Computed properties of Li4ZrCO6 (C2)

The starting structure is that of Li2CO3 (C2/c), with half of the C replaced by Zr in one ordered arrangement.

Structure relaxed by PBE in the program VASP. Also run on that structure: the hybrid HSE06@PBE (GPAW). Relaxed separately: the machine-learned potential SevenNet-l3i5.

Computing times, on virtual CPUs of a shared server
Method | k-points | One run
PBE (VASP) | 6×6×5 | not given
mBJ (VASP) | 6×6×5 | not given
HSE06@PBE (GPAW) | 3×3×3 | 3.1 min on 2 CPUs
SevenNet-l3i5 | n/a | under 1 s on 1 CPU
One run is the wall time to compute the 12-atom cell from scratch, at fixed geometry with those k-points, plus any analysis of its bands, orbitals and charges, which differs between methods.

A machine-learned potential finds that this structure, once disturbed, distorts and gains at least 14 meV per atom. The HSE06@PBE k-mesh misses a band edge, which was reached by a step of 0.15 eV along the PBE bands. The formation energy's elemental references include diamond-cubic C.

Band gap (eV): PBE gives 4.29, HSE06@PBE gives 6.13
Formation energy (eV/atom): PBE gives −2.221, SevenNet-l3i5 gives −2.169
Volume per atom (Å³): PBE gives 11.43, SevenNet-l3i5 gives 11.45
Harmonic-mean electron mass (m_e): PBE gives 1.701

In PBE the gap is direct; the valence edge is mainly O p; the conduction edge is mainly C p and O p.

At 0 K, SevenNet-l3i5 finds it unstable, with imaginary vibration at the zone centre (down to 73i cm⁻¹).

The crystal is monoclinic (C2). Its primitive cell in extended XYZ format, in Å:
12
Lattice="5.1222 -2.6643 -0.1399 5.1222 2.6643 -0.1399 -3.2209 0 5.1151" pbc="T T T"
Li 4.95 -0.436 2.508
Li 2.073 -0.436 2.327
Li 3.366 0.401 -0.029
Li 3.658 0.401 4.865
C 3.512 2.246 2.418
O 5.122 -0.398 -0.14
O 3.512 0.968 2.418
O 1.745 -0.468 0.469
O 5.278 -0.468 4.366
O 7.579 0.264 2.657
O -0.555 0.264 2.178
Zr 5.122 -2.336 -0.14